Crystal record: GdY3C8 (Immm)

This crystal was modelled from YC2 (I4/mmm) by replacing 25% of the Y by Gd in an ordered pattern.

We optimised the atoms and lattice with plane-wave PBEsol in VASP, keeping the symmetry. For comparison we relaxed it with the machine-learned potential MACE-MPA-0.

Computing times, on virtual CPUs of a shared AMD EPYC server
Method | k-points | One run
PBEsol (VASP) | 7×7×7 | 20 min on 16 CPUs
MACE-MPA-0 | n/a | under 1 s on 1 CPU
One run is the wall time to compute the 12-atom cell from scratch, at fixed geometry with those k-points, plus any analysis of its bands, orbitals and charges, which differs between methods.

The formation energy's elemental references include diamond-cubic C. PBEsol: Without U the 4f levels lie too near the Fermi level. The density of states is a broadened average over interpolated bands, and can be 20% or more from the value at the Fermi level itself. The spins were started parallel, and another order may lie lower.

data_GdY3C8
_symmetry_space_group_name_H-M 'Immm'
_symmetry_Int_Tables_number 71
_cell_length_a 5.14
_cell_length_b 6.166
_cell_length_c 10.284
_cell_angle_alpha 90
_cell_angle_beta 90
_cell_angle_gamma 90
loop_
_atom_site_label
_atom_site_fract_x
_atom_site_fract_y
_atom_site_fract_z
C1 0 0.3945 0
C2 0 0.1056 0.2517
C3 0.5 0.1055 0
Gd1 0 0 0
Y1 0 0.5 0.2493
Y2 0 0 0.5

Formation energy (eV/atom): PBEsol gives −0.223, MACE-MPA-0 gives −0.283
Spin moment per atom (μB): PBEsol gives 0.57
Volume per atom (Å³): PBEsol gives 13.58, MACE-MPA-0 gives 14.11
Bulk modulus (GPa): MACE-MPA-0 gives 111
Density of states within 0.4 eV of E_F (states/eV per atom): PBEsol gives 0.29

It has no band gap in PBEsol, and the states at the Fermi level are mainly Y d and C p.

At 0 K, MACE-MPA-0 finds no imaginary vibration in a supercell of 24 atoms.